Relaxed structures: Ni3Cu3Sn2

Shear strain was applied to Ni3Cu3Sn2 between [010] and [001]. The strain is the decrease of the right angle between them, in hundredths of a radian. Indices refer to the conventional cell of the ordered crystal (Pm). Only the atoms relaxed in the strained cells.

Ni3Cu3Sn2 (Pm), +1.5% shear strain between [010] and [001], relaxed in PBEsol:
8
Lattice="0 -0.0051 4.6001 4.2468 0.0319 0 0.04 5.3287 -0.0001" pbc="T T T"
Cu 2.157 4.037 0.715
Ni 2.131 1.35 0.782
Cu 4.265 2.715 1.393
Sn 4.246 0.032 1.572
Ni 2.124 0.019 3.136
Sn 2.143 2.664 3.079
Ni 4.275 4.017 3.823
Cu 0.013 1.291 3.9

Ni3Cu3Sn2 (Pm), +3% shear strain between [010] and [001], relaxed in PBEsol:
8
Lattice="-0.0001 -0.0051 4.6001 4.2468 0.0637 0 0.0799 5.3287 -0.0001" pbc="T T T"
Cu 2.191 4.054 0.713
Ni 2.138 1.366 0.78
Cu 4.284 2.746 1.395
Sn 4.246 0.064 1.574
Ni 2.123 0.035 3.134
Sn 2.163 2.68 3.077
Ni 4.302 4.049 3.825
Cu 0.026 1.291 3.902

Ni3Cu3Sn2 (Pm), +4.5% shear strain between [010] and [001], relaxed in PBEsol:
8
Lattice="-0.0001 -0.0051 4.6001 4.2468 0.0956 0 0.1199 5.3287 -0.0001" pbc="T T T"
Cu 2.224 4.071 0.71
Ni 2.146 1.382 0.777
Cu 4.302 2.778 1.398
Sn 4.245 0.095 1.575
Ni 2.123 0.05 3.131
Sn 2.183 2.696 3.075
Ni 4.33 4.081 3.828
Cu 0.039 1.291 3.904
